Relaxed structures from a DFT study of interstitial Na in HfSiO4 (I41/amd)

They can include metastable forms and reference structures, such as a clean host or a free molecule. Learned potentials proposed many of the starting structures, and made any amorphous part.

A periodic cell (Hf16NaO64Si16, charge +1), relaxed in r2SCAN:
97
Lattice="6.5812 -6.5812 5.9708 6.5812 6.5812 5.9708 -6.5812 -6.5812 5.9708" pbc="T T T"
Na 1.647 0.201 1.518
O 1.223 -1.6 2.64
O -1.218 -1.686 2.654
Si 0.005 -1.628 3.731
Hf 3.332 1.685 3.74
O 3.308 -2.839 4.148
O 3.294 -0.412 4.117
O 0.036 -2.839 4.81
O -0.02 -0.398 4.795
Hf 0.033 -4.91 5.209
Si 3.291 -1.61 5.226
O 2.075 -4.92 5.643
O 4.483 -4.884 5.61
O -2.024 -4.823 5.57
O 2.077 1.658 5.603
O 4.506 1.668 5.642
O -4.484 -4.98 5.775
O 2.074 -1.615 6.301
O 4.51 -1.603 6.3
Si 3.29 -4.91 6.723
Si -3.138 -4.848 6.715
Hf 0.003 -1.621 6.719
Hf 6.584 -1.612 6.719
Si 3.276 1.664 6.711
Hf 6.473 4.865 6.693
O -0.009 -6.128 7.136
O 0.004 -3.694 7.138
O 6.518 -3.67 7.119
O 6.59 0.443 7.125
O 6.587 2.863 7.122
O 6.272 -6.093 7.154
O -2.973 -6.093 7.787
O 3.303 -6.128 7.8
O -3.224 -3.671 7.815
O 3.29 -3.695 7.8
O 3.275 0.452 7.797
O 3.266 2.879 7.793
Hf -3.175 -8.301 8.243
Hf 3.283 -8.204 8.225
Si 0.005 -4.911 8.214
Si 6.429 -4.843 8.222
Hf 3.291 -1.623 8.215
Si 6.588 1.649 8.207
O -1.174 -8.245 8.635
O 1.237 -8.192 8.626
O -1.214 -1.605 8.637
O 1.219 -1.613 8.635
O 5.361 -1.63 8.632
O 7.796 -1.621 8.624
O 7.773 -4.971 9.168
O -1.188 -4.881 9.327
O 1.22 -4.921 9.293
O 5.366 1.66 9.262
O 7.803 1.664 9.286
O 5.315 -4.818 9.365
Si 0.04 -8.212 9.714
Hf 3.261 -4.911 9.731
Si 0.004 -1.611 9.711
Si 6.582 -1.627 9.706
Hf 3.305 1.665 9.688
Hf 9.873 1.652 9.716
O 3.264 -9.43 10.126
O 3.303 -6.991 10.121
O 3.254 -2.838 10.129
O 9.845 -2.842 10.118
O 3.317 -0.398 10.138
O 9.868 -0.409 10.128
O 0.032 -9.425 10.787
O 0.007 -6.989 10.779
O -0.009 -2.839 10.788
O 6.613 -2.847 10.785
O -0.002 -0.412 10.82
O 6.574 -0.409 10.785
Hf -0.036 -11.477 11.2
Si 3.294 -8.207 11.201
Hf 0.006 -4.929 11.191
Hf 6.573 -4.917 11.216
Si 3.288 -1.625 11.206
Si 9.838 -1.63 11.193
O 2.073 -4.92 11.623
O 4.513 -4.923 11.645
O 2.079 -8.202 12.283
O 4.516 -8.209 12.275
O 4.513 -1.684 12.282
O 11.052 -1.664 12.272
O 2.072 -1.588 12.299
O 8.641 -1.611 12.281
Si 3.29 -4.935 12.7
Hf 6.595 -1.624 12.685
O 6.604 -6.128 13.11
O 6.612 -3.702 13.115
O 3.286 -6.138 13.784
O 3.291 -3.719 13.783
Hf 3.292 -8.192 14.184
Si 6.602 -4.917 14.197
O 5.372 -4.915 15.265
O 7.801 -4.925 15.305

A periodic cell (Hf16NaO64Si16, charge -1), relaxed in r2SCAN:
97
Lattice="6.5812 -6.5812 5.9708 6.5812 6.5812 5.9708 -6.5812 -6.5812 5.9708" pbc="T T T"
O 1.221 -1.634 2.636
O -1.224 -1.703 2.663
Si 0.01 -1.657 3.721
Hf 3.313 1.639 3.724
O 3.295 -0.45 4.131
O 3.289 -2.885 4.152
O 0.035 -2.873 4.799
O -0.015 -0.435 4.796
Hf 0.026 -4.945 5.2
Si 3.28 -1.656 5.219
O 2.064 -4.954 5.648
O 4.469 -4.903 5.593
O -2.032 -4.844 5.556
O 2.067 1.628 5.604
O 4.495 1.634 5.633
O -4.483 -4.991 5.763
O 2.066 -1.659 6.298
O 4.497 -1.645 6.294
Si -3.14 -4.861 6.708
Si 3.289 -4.94 6.713
Hf -0.008 -1.658 6.713
Hf 6.576 -1.647 6.71
Si 3.273 1.631 6.703
Hf 6.461 4.832 6.698
O -0.027 -6.153 7.119
O 6.246 -6.109 7.13
O -0.019 -3.726 7.139
O 6.503 -3.696 7.124
O 6.577 0.398 7.119
O 6.563 2.805 7.121
Na -4.942 -6.436 7.408
O 3.3 -6.152 7.792
O -2.981 -6.097 7.772
O -3.222 -3.683 7.803
O 3.292 -3.726 7.791
O 3.264 0.418 7.785
O 3.27 2.839 7.79
Hf -3.194 -8.313 8.231
Hf 3.287 -8.235 8.204
Si -0.016 -4.949 8.208
Si 6.417 -4.885 8.209
Hf 3.287 -1.656 8.207
Si 6.569 1.599 8.201
O -1.16 -8.253 8.631
O 1.246 -8.218 8.622
O 5.352 -1.657 8.634
O -1.218 -1.625 8.633
O 1.214 -1.643 8.622
O 7.784 -1.647 8.614
O 7.763 -5.022 9.143
O 1.209 -4.962 9.275
O -1.198 -4.925 9.327
O 5.352 1.606 9.261
O 7.784 1.614 9.278
O 5.309 -4.866 9.361
Si 0.046 -8.233 9.705
Hf 3.251 -4.948 9.718
Si 6.576 -1.657 9.7
Si 0.002 -1.64 9.704
Hf 3.29 1.631 9.685
Hf 9.858 1.624 9.699
O 3.253 -9.464 10.115
O 3.291 -7.023 10.121
O 3.243 -2.876 10.108
O 9.813 -2.877 10.106
O 3.292 -0.437 10.135
O 9.844 -0.446 10.12
O 0.031 -9.452 10.773
O 0.016 -7.022 10.782
O -0.02 -2.878 10.76
O 6.606 -2.885 10.765
O 0.009 -0.442 10.806
O 6.57 -0.443 10.78
Hf -0.047 -11.51 11.19
Si 3.283 -8.244 11.19
Hf -0.006 -4.952 11.192
Hf 6.564 -4.949 11.209
Si 3.269 -1.672 11.196
Si 9.806 -1.668 11.184
O 4.502 -4.955 11.631
O 2.069 -4.946 11.614
O 2.073 -8.247 12.275
O 4.507 -8.243 12.257
O 2.056 -1.673 12.28
O 4.501 -1.709 12.256
O 8.609 -1.654 12.272
O 11.013 -1.692 12.258
Si 3.286 -4.962 12.693
Hf 6.568 -1.657 12.69
O 6.592 -6.164 13.098
O 6.588 -3.742 13.11
O 3.273 -6.175 13.763
O 3.3 -3.766 13.786
Hf 3.284 -8.218 14.183
Si 6.583 -4.958 14.187
O 5.363 -4.968 15.26
O 7.789 -4.959 15.284

A periodic cell (Hf16NaO64Si16, charge -1, atomic moments summing to 1.5 μB), relaxed in r2SCAN:
97
Lattice="6.5812 -6.5812 5.9708 6.5812 6.5812 5.9708 -6.5812 -6.5812 5.9708" pbc="T T T"
Na 1.604 0.053 2.176
O 1.193 -1.893 2.674
O -1.234 -1.688 2.66
Si -0.019 -1.729 3.736
Hf 3.347 1.695 3.745
O 3.206 -0.433 4.095
O 3.344 -2.877 4.169
O 0.032 -0.439 4.738
O -0.046 -2.886 4.86
Hf 0.013 -4.948 5.22
Si 3.272 -1.624 5.205
O -2.048 -4.881 5.581
O 2.074 -4.931 5.645
O 4.497 -4.933 5.621
O 4.512 1.627 5.647
O 2.078 1.652 5.622
O -4.498 -4.976 5.724
O 2.063 -1.655 6.295
O 4.493 -1.579 6.282
Si -3.196 -4.912 6.711
Si 3.293 -4.927 6.716
Hf -0.005 -1.652 6.719
Hf 6.574 -1.612 6.695
Si 3.284 1.644 6.712
Hf 6.522 4.871 6.698
O -0.006 -6.145 7.125
O 0.003 -3.716 7.149
O 6.48 -3.646 7.09
O 6.594 0.418 7.136
O 6.547 2.819 7.094
O 6.415 -6.072 7.172
O -3.014 -6.125 7.77
O 3.296 -6.136 7.799
O -3.248 -3.699 7.788
O 3.294 -3.702 7.786
O 3.269 0.432 7.795
O 3.284 2.859 7.79
Hf -3.162 -8.356 8.211
Hf 3.297 -8.216 8.203
Si 0.002 -4.937 8.213
Si 6.426 -4.792 8.208
Hf 3.281 -1.637 8.21
Si 6.581 1.638 8.203
O -1.13 -8.244 8.622
O 1.267 -8.218 8.622
O 7.78 -1.651 8.616
O -1.217 -1.639 8.628
O 1.212 -1.625 8.619
O 5.346 -1.65 8.633
O 7.714 -4.808 9.233
O 1.223 -4.952 9.279
O -1.176 -4.901 9.327
O 5.288 -4.837 9.331
O 5.36 1.638 9.266
O 7.789 1.648 9.289
Si 0.065 -8.234 9.704
Hf 3.254 -4.929 9.727
Si 0.001 -1.639 9.703
Si 6.572 -1.649 9.701
Hf 3.297 1.648 9.697
Hf 9.875 1.643 9.696
O 3.274 -9.448 10.123
O 3.293 -7.012 10.116
O 3.22 -2.847 10.134
O 9.85 -2.821 10.116
O 3.299 -0.418 10.124
O 9.848 -0.408 10.117
O 0.044 -9.45 10.77
O 0.031 -7.017 10.777
O 0.017 -2.867 10.768
O 6.583 -2.856 10.792
O -0.007 -0.434 10.795
O 6.576 -0.43 10.774
Hf -0.008 -11.517 11.198
Si 3.289 -8.227 11.194
Hf 0.004 -4.939 11.195
Hf 6.579 -4.931 11.189
Si 3.267 -1.628 11.213
Si 9.836 -1.617 11.193
O 2.08 -4.965 11.613
O 4.514 -4.98 11.62
O 4.521 -1.702 12.248
O 2.075 -8.232 12.273
O 4.512 -8.215 12.265
O 2.076 -1.56 12.322
O 8.63 -1.625 12.273
O 11.042 -1.633 12.269
Si 3.298 -4.999 12.685
Hf 6.582 -1.651 12.69
O 6.595 -6.157 13.088
O 6.6 -3.732 13.102
O 3.282 -6.204 13.765
O 3.307 -3.805 13.767
Hf 3.278 -8.233 14.186
Si 6.591 -4.947 14.18
O 5.376 -4.955 15.258
O 7.801 -4.95 15.273

A periodic cell (Hf16NaO64Si16, atomic moments summing to 0.8 μB), relaxed in r2SCAN:
97
Lattice="6.5812 -6.5812 5.9708 6.5812 6.5812 5.9708 -6.5812 -6.5812 5.9708" pbc="T T T"
Na 1.646 0.175 1.505
O -1.226 -1.677 2.672
O 1.222 -1.622 2.651
Si 0.008 -1.633 3.731
Hf 3.334 1.679 3.733
O 3.293 -0.4 4.136
O 3.309 -2.847 4.167
O 0.033 -2.842 4.817
O -0.014 -0.4 4.8
Hf 0.033 -4.913 5.211
Si 3.292 -1.611 5.226
O 2.071 -4.922 5.648
O 4.48 -4.878 5.604
O -2.026 -4.815 5.569
O 2.073 1.661 5.608
O 4.501 1.663 5.639
O -4.484 -4.973 5.772
O 2.075 -1.614 6.304
O 4.509 -1.601 6.303
Si 3.293 -4.91 6.72
Si -3.14 -4.837 6.717
Hf 0.003 -1.624 6.719
Hf 6.587 -1.608 6.718
Si 3.277 1.663 6.71
Hf 6.483 4.873 6.707
O -0.01 -6.12 7.133
O 6.262 -6.06 7.145
O 0 -3.692 7.143
O 6.522 -3.653 7.127
O 6.59 0.429 7.132
O 6.579 2.832 7.118
O -2.967 -6.062 7.791
O 3.304 -6.12 7.803
O -3.228 -3.655 7.81
O 3.295 -3.692 7.795
O 3.274 0.451 7.796
O 3.269 2.873 7.796
Hf -3.187 -8.293 8.232
Hf 3.296 -8.203 8.211
Si 0.002 -4.91 8.217
Si 6.432 -4.835 8.22
Hf 3.291 -1.625 8.216
Si 6.585 1.639 8.209
O -1.144 -8.227 8.634
O 1.259 -8.192 8.633
O -1.213 -1.603 8.634
O 1.22 -1.613 8.632
O 5.358 -1.628 8.638
O 7.793 -1.621 8.627
O 7.776 -4.97 9.167
O -1.185 -4.878 9.333
O 1.223 -4.923 9.289
O 5.364 1.649 9.268
O 7.798 1.652 9.292
O 5.319 -4.814 9.368
Si 0.054 -8.207 9.714
Hf 3.263 -4.913 9.727
Si 0.004 -1.611 9.712
Si 6.58 -1.626 9.71
Hf 3.304 1.665 9.693
Hf 9.871 1.665 9.704
O 3.265 -9.433 10.127
O 3.306 -6.988 10.124
O 3.259 -2.841 10.12
O 9.835 -2.842 10.118
O 3.31 -0.4 10.136
O 9.856 -0.407 10.123
O 0.041 -9.424 10.788
O 0.02 -6.988 10.785
O 6.612 -2.851 10.781
O -0.012 -2.847 10.77
O 0.001 -0.401 10.802
O 6.571 -0.407 10.785
Hf -0.038 -11.484 11.204
Si 3.297 -8.207 11.198
Hf 0.007 -4.917 11.204
Hf 6.571 -4.917 11.215
Si 3.286 -1.632 11.206
Si 9.823 -1.626 11.193
O 2.079 -4.929 11.616
O 4.512 -4.931 11.64
O 2.083 -8.203 12.28
O 4.519 -8.209 12.27
O 4.521 -1.677 12.264
O 2.075 -1.618 12.288
O 8.618 -1.611 12.275
O 11.021 -1.649 12.274
Si 3.292 -4.943 12.7
Hf 6.581 -1.622 12.698
O 6.604 -6.13 13.111
O 6.609 -3.708 13.112
O 3.287 -6.152 13.777
O 3.298 -3.75 13.79
Hf 3.289 -8.189 14.187
Si 6.599 -4.918 14.197
O 5.376 -4.92 15.268
O 7.804 -4.921 15.299

A periodic cell (Hf16NaO64Si16, charge -1, atomic moments summing to 1.4 μB), relaxed in r2SCAN:
97
Lattice="6.5812 -6.5812 5.9708 6.5812 6.5812 5.9708 -6.5812 -6.5812 5.9708" pbc="T T T"
O -1.315 -1.671 2.482
O 1.278 -1.684 2.57
Hf 3.293 1.625 3.729
O 3.447 -2.917 4.119
Si 0.956 -1.745 4.135
O 3.339 -0.439 4.143
O 0.034 -2.861 4.866
O 0.404 -0.432 4.925
Hf -0.01 -4.935 5.23
Si 3.232 -1.694 5.207
O -2.075 -4.954 5.629
O 4.505 -4.984 5.638
O -4.512 -4.943 5.644
O 2.073 -4.919 5.634
O 4.541 1.624 5.64
O 2.132 1.66 5.636
O 4.474 -1.66 6.291
O 2.102 -1.725 6.434
Si 3.289 -4.956 6.714
Si -3.29 -4.947 6.707
Hf 6.518 -1.65 6.712
Si 3.33 1.612 6.715
Hf -0.019 -1.643 6.808
Hf 6.484 4.927 6.814
O -0.007 -6.148 7.119
O 6.61 -6.14 7.135
O 6.544 -3.712 7.135
O 6.591 0.415 7.148
O 6.589 2.838 7.115
O -0.054 -3.72 7.151
O -3.285 -6.161 7.785
O 3.259 -6.172 7.783
O -3.262 -3.719 7.766
O 3.303 -3.742 7.797
O 3.304 0.403 7.795
O 3.298 2.821 7.789
Hf 3.313 -8.276 8.133
Hf -3.224 -8.243 8.134
Si -0.039 -4.946 8.21
Si 6.588 -4.928 8.213
Hf 3.282 -1.669 8.231
Si 6.587 1.649 8.211
O 1.19 -8.263 8.589
O -1.205 -8.202 8.6
O -1.254 -1.641 8.631
O 5.349 -1.633 8.623
O 7.776 -1.645 8.624
O 1.182 -1.653 8.668
O -1.249 -4.958 9.284
O 5.378 -4.975 9.297
O 1.165 -4.934 9.283
O 7.818 -4.901 9.273
O 5.374 1.636 9.292
O 7.81 1.691 9.285
Si 0.004 -8.235 9.693
Hf 3.225 -4.917 9.691
Si -0.041 -1.649 9.74
Si 6.566 -1.626 9.7
Hf 3.29 1.631 9.695
Hf 9.889 1.625 9.684
O 3.248 -9.493 10.119
O 3.061 -7.066 10.113
Na 5.131 -7.009 10.113
O 3.282 -2.852 10.113
O 9.828 -2.873 10.065
O 3.274 -0.427 10.114
O 9.812 -0.438 10.081
O -0.018 -9.456 10.768
O 0.001 -7.027 10.783
O -0.048 -2.88 10.783
O 6.564 -2.829 10.782
O -0.042 -0.425 10.794
O 6.584 -0.407 10.769
Si 9.818 -1.663 11.142
Hf 0 -11.535 11.207
Si 3.167 -8.285 11.187
Hf 0.013 -4.934 11.197
Hf 6.655 -4.876 11.224
Si 3.257 -1.641 11.188
O 4.523 -5.043 11.579
O 2.079 -4.927 11.61
O 4.48 -8.164 12.177
O 8.623 -1.67 12.235
O 11.049 -1.667 12.168
O 4.5 -1.631 12.249
O 2.02 -8.306 12.314
O 2.06 -1.654 12.267
Si 3.313 -4.968 12.661
Hf 6.582 -1.643 12.683
O 6.579 -6.149 13.134
O 6.572 -3.712 13.116
O 3.351 -3.741 13.728
O 3.269 -6.172 13.754
Hf 3.246 -8.238 14.163
Si 6.581 -4.931 14.195
O 5.364 -4.956 15.265
O 7.796 -4.939 15.267

A periodic cell (Hf16NaO64Si16, charge -1), relaxed in r2SCAN:
97
Lattice="6.5812 -6.5812 5.9708 6.5812 6.5812 5.9708 -6.5812 -6.5812 5.9708" pbc="T T T"
O -1.356 -1.721 2.436
O 1.232 -1.656 2.568
Hf 3.317 1.6 3.713
O 3.62 -2.944 4.09
O 3.473 -0.398 4.134
Si 1.066 -1.735 4.183
O 0.016 -2.82 4.878
O 0.38 -0.397 4.947
Si 3.103 -1.717 5.14
Hf -0.002 -4.891 5.22
O -4.511 -4.94 5.638
O -2.07 -4.943 5.625
O 2.081 -4.878 5.636
O 2.117 1.654 5.641
O 4.534 1.653 5.645
O 4.513 -5.007 5.65
O 4.411 -1.679 6.272
O 2.089 -1.691 6.544
Si 3.296 -4.95 6.716
Si -3.288 -4.943 6.701
Hf 6.448 -1.655 6.693
Si 3.326 1.614 6.718
Hf -0.003 -1.641 6.819
Hf 6.483 4.918 6.824
O 0.016 -6.136 7.115
O 6.61 -6.143 7.137
O 6.534 -3.718 7.147
O 6.581 0.411 7.15
O 6.604 2.825 7.106
O -0.034 -3.714 7.155
O -3.282 -6.16 7.773
O 3.245 -6.168 7.789
O 3.324 -3.759 7.829
O -3.265 -3.718 7.761
O 3.321 0.419 7.812
O 3.268 2.823 7.787
Hf 3.294 -8.285 8.102
Hf -3.24 -8.243 8.164
Si -0.013 -4.938 8.209
Si 6.592 -4.94 8.217
Hf 3.271 -1.657 8.215
Si 6.593 1.649 8.213
O 1.19 -8.254 8.599
O -1.19 -8.194 8.562
O 7.766 -1.654 8.624
O -1.264 -1.638 8.636
O 5.341 -1.644 8.621
O 1.172 -1.656 8.714
O 5.377 -5.031 9.308
O -1.216 -4.939 9.285
O 1.2 -4.924 9.286
O 7.812 -4.904 9.289
O 5.377 1.65 9.292
O 7.813 1.705 9.29
Si -0.015 -8.235 9.688
Hf 3.23 -4.918 9.684
Si 6.559 -1.633 9.698
Hf 3.298 1.637 9.698
Hf 9.909 1.658 9.679
Si -0.065 -1.65 9.757
O 3.239 -9.474 10.117
Na 5.165 -7.128 10.07
O 3.094 -7.028 10.122
O 3.294 -2.881 10.13
O 9.817 -2.88 10.06
O 3.276 -0.433 10.122
O 9.795 -0.43 10.073
O -0.028 -9.457 10.764
O -0.016 -7.018 10.772
O -0.065 -2.888 10.793
O 6.548 -2.859 10.772
O -0.055 -0.426 10.81
O 6.572 -0.41 10.768
Si 9.806 -1.661 11.123
Hf -0.004 -11.54 11.21
Si 3.157 -8.271 11.192
Hf -0.001 -4.934 11.209
Hf 6.668 -4.901 11.24
Si 3.256 -1.65 11.196
O 4.532 -5.049 11.576
O 2.086 -4.929 11.592
O 11.033 -1.661 12.15
O 4.461 -8.163 12.192
O 8.605 -1.674 12.218
O 1.991 -8.287 12.298
O 2.056 -1.663 12.267
O 4.501 -1.641 12.251
Si 3.312 -4.97 12.658
Hf 6.572 -1.627 12.688
O 6.582 -6.144 13.135
O 6.585 -3.724 13.102
O 3.266 -6.17 13.745
O 3.348 -3.737 13.709
Hf 3.229 -8.237 14.16
Si 6.594 -4.931 14.2
O 5.381 -4.981 15.264
O 7.809 -4.936 15.269

A periodic cell (Hf16NaO64Si16, atomic moments summing to 0.6 μB), relaxed in r2SCAN:
97
Lattice="6.5812 -6.5812 5.9708 6.5812 6.5812 5.9708 -6.5812 -6.5812 5.9708" pbc="T T T"
O -1.32 -1.699 2.462
O 1.275 -1.676 2.573
Hf 3.304 1.63 3.716
O 3.429 -2.911 4.12
Si 0.964 -1.721 4.14
O 3.342 -0.426 4.15
O 0.045 -2.843 4.87
O 0.388 -0.398 4.924
Hf -0.005 -4.931 5.223
Si 3.234 -1.687 5.208
O -2.072 -4.952 5.627
O 4.503 -4.983 5.64
O -4.51 -4.942 5.639
O 2.071 -4.916 5.64
O 4.523 1.63 5.635
O 2.107 1.67 5.639
O 4.473 -1.661 6.295
O 2.097 -1.721 6.432
Si 3.29 -4.956 6.717
Si -3.289 -4.946 6.704
Hf 6.52 -1.653 6.713
Si 3.318 1.614 6.715
Hf -0.02 -1.649 6.818
Hf 6.484 4.921 6.808
O 0.002 -6.146 7.123
O 6.611 -6.145 7.14
O 6.54 -3.717 7.143
O 6.586 0.413 7.148
O 6.594 2.831 7.109
O -0.043 -3.719 7.152
O -3.284 -6.158 7.786
O 3.261 -6.166 7.798
O -3.262 -3.72 7.767
O 3.307 -3.748 7.813
O 3.297 0.403 7.792
O 3.282 2.819 7.79
Hf 3.309 -8.285 8.117
Hf -3.229 -8.245 8.134
Si -0.025 -4.943 8.212
Si 6.589 -4.935 8.215
Hf 3.281 -1.659 8.222
Si 6.585 1.648 8.213
O 1.193 -8.256 8.597
O -1.206 -8.209 8.6
O 7.773 -1.654 8.625
O -1.252 -1.641 8.63
O 5.345 -1.645 8.627
O 1.182 -1.657 8.67
O -1.229 -4.959 9.29
O 5.374 -5.004 9.307
O 1.191 -4.921 9.285
O 7.809 -4.896 9.289
O 5.37 1.639 9.292
O 7.806 1.689 9.289
Si 0.001 -8.236 9.696
Hf 3.217 -4.913 9.683
Si -0.044 -1.651 9.743
Si 6.563 -1.633 9.7
Hf 3.29 1.636 9.698
Hf 9.886 1.627 9.686
O 3.251 -9.474 10.112
Na 5.145 -7.059 10.078
O 3.085 -7.029 10.125
O 3.292 -2.876 10.118
O 9.828 -2.877 10.064
O 3.275 -0.436 10.109
O 9.806 -0.437 10.076
O -0.019 -9.454 10.774
O 0 -7.02 10.78
O -0.049 -2.886 10.782
O 6.558 -2.852 10.779
O -0.042 -0.425 10.795
O 6.58 -0.418 10.775
Si 9.815 -1.662 11.135
Hf -0.003 -11.537 11.209
Si 3.175 -8.273 11.188
Hf 0.001 -4.936 11.209
Hf 6.661 -4.869 11.238
Si 3.262 -1.648 11.187
O 4.531 -5.044 11.576
O 2.086 -4.92 11.595
O 4.49 -8.164 12.177
O 8.616 -1.675 12.228
O 11.043 -1.664 12.163
O 4.506 -1.642 12.246
O 2.023 -8.294 12.307
O 2.065 -1.66 12.265
Si 3.312 -4.968 12.661
Hf 6.583 -1.631 12.697
O 6.576 -6.147 13.127
O 6.578 -3.723 13.103
O 3.268 -6.173 13.747
O 3.349 -3.742 13.725
Hf 3.244 -8.238 14.164
Si 6.582 -4.933 14.199
O 5.364 -4.951 15.264
O 7.799 -4.94 15.267
